Relaxed structures: Pb2SnSe3

The amount of Ga in Pb2SnSe3 was varied, by putting it in place of one Pb atom (site 2 of 2) in cells of 24 and 12 atoms. In each cell the atoms and the lattice relaxed.

Pb2SnSe3 (C2/m), relaxed in LDA:
{"group": "C2/m", "cell": {"a": 22.012, "b": 4.235, "c": 7.343, "beta": 109.44}, "sites": [["Pb", "4i", 0.0837, 0.5, 0.251], ["Pb", "4i", 0.2478, 0, 0.2464], ["Se", "2a", 0, 0, 0], ["Se", "2d", 0, 0.5, 0.5], ["Se", "4i", 0.1635, 0.5, 0.9886], ["Se", "4i", 0.1663, 0, 0.508], ["Sn", "4i", 0.0816, 0, 0.7473]]}

Ga substituting for Pb (site 2 of 2) in Pb2SnSe3 (C2/m), 12.5% Ga, relaxed in LDA:
24
Lattice="-0.008 8.4088 -0.0178 2.4067 4.2166 -6.8222 -8.5638 2.1249 -6.8618" pbc="T T T"
Se -3.408 12.642 -11.364
Se -3.377 8.445 -11.273
Sn -5.391 6.353 -10.849
Sn -5.387 10.527 -10.833
Ga -2.443 8.425 -8.55
Pb -2.431 12.628 -8.55
Se -4.424 6.378 -8.08
Se -4.429 10.473 -8.089
Pb -6.413 4.218 -7.391
Pb -6.509 8.432 -7.449
Se -8.543 6.314 -6.868
Se -8.553 10.546 -6.907
Pb 0.36 6.325 -6.284
Pb 0.38 10.518 -6.275
Se -1.69 8.429 -5.724
Se -1.668 4.214 -5.624
Pb -3.741 6.326 -5.157
Pb -3.745 2.118 -5.149
Se 1.194 2.105 -3.384
Se 1.182 6.323 -3.419
Sn -0.914 8.425 -2.906
Sn -0.811 4.2 -2.825
Se -2.814 2.161 -2.324
Se -2.815 6.262 -2.325

Ga substituting for Pb (site 2 of 2) in Pb2SnSe3 (C2/m), 25% Ga, relaxed in LDA:
12
Lattice="-0.0004 4.1676 -0.0063 -2.4127 -0.0101 6.8207 8.3923 2.0727 6.7992" pbc="T T T"
Se 2.705 2.082 2.408
Sn 0.767 4.161 2.868
Se 5.508 4.166 4.536
Ga 3.65 2.078 5.119
Se 1.794 4.152 5.553
Pb -0.268 2.074 6.256
Se -2.356 4.154 6.763
Pb 6.403 4.156 7.349
Se 4.345 2.071 7.885
Pb 2.339 4.154 8.505
Se 7.097 4.156 10.25
Sn 5.097 2.067 10.777
